Computed properties of Y2ScAlO6 (Fm-3m)

Y2ScAlO6 was modelled from La2FeAlO6 (Fm-3m; itself made from LaAlO3 by substitution) by replacing La by Y, then replacing Fe by Sc.

PBE: plane-wave DFT (Quantum ESPRESSO), gave the structure
PET-OMat-S: machine-learned potential, relaxed for itself
LAK: meta-GGA DFT (VASP), at the PBE geometry
PBEsol: plane-wave DFT (VASP), at the PBE geometry

Computing times, on virtual CPUs of a shared server
Method | k-points | One run
PBE (Quantum ESPRESSO) | 8×8×8 | 2.3 min on 2 CPUs
PBEsol (VASP) | 8×8×8 | not given
LAK (VASP) | 8×8×8 | not given
PET-OMat-S | n/a | under 1 s on 1 CPU
One run is the wall time to compute the 10-atom cell from scratch, at fixed geometry with those k-points, plus any analysis of its bands, orbitals and charges, which differs between methods.

A machine-learned potential finds that this structure, once disturbed, distorts and gains at least 281 meV per atom.

The crystal is cubic (Fm-3m). Its primitive cell in POSCAR format:
Y2ScAlO6
1.0
0 3.857 3.857
3.857 0 3.857
3.857 3.857 0
O Al Sc Y
6 1 1 2
Direct
0.2399 0.7601 0.2399
0.2399 0.2399 0.7601
0.7601 0.2399 0.2399
0.7601 0.2399 0.7601
0.7601 0.7601 0.2399
0.2399 0.7601 0.7601
0 0 0
0.5 0.5 0.5
0.25 0.25 0.25
0.75 0.75 0.75

Sc has 6 O at 2.01 Å; Al has 6 O at 1.85 Å.

At 0 K, PET-OMat-S finds it unstable, with imaginary vibration at the zone centre (down to 311i cm⁻¹).

Property | Method and value
Band gap (eV) | PBE gives 2.60, LAK gives 3.12, PBEsol gives 2.53
Formation energy (eV/atom) | PBE gives −3.135
Volume per atom (Å³) | PBE gives 11.48, PET-OMat-S gives 11.49
Harmonic-mean electron mass (m_e) | PBEsol gives 0.491
Harmonic-mean hole mass (m_e) | PBEsol gives 0.82

In PBE the gap is direct; the valence edge is mainly O p; the conduction edge is mainly Y d.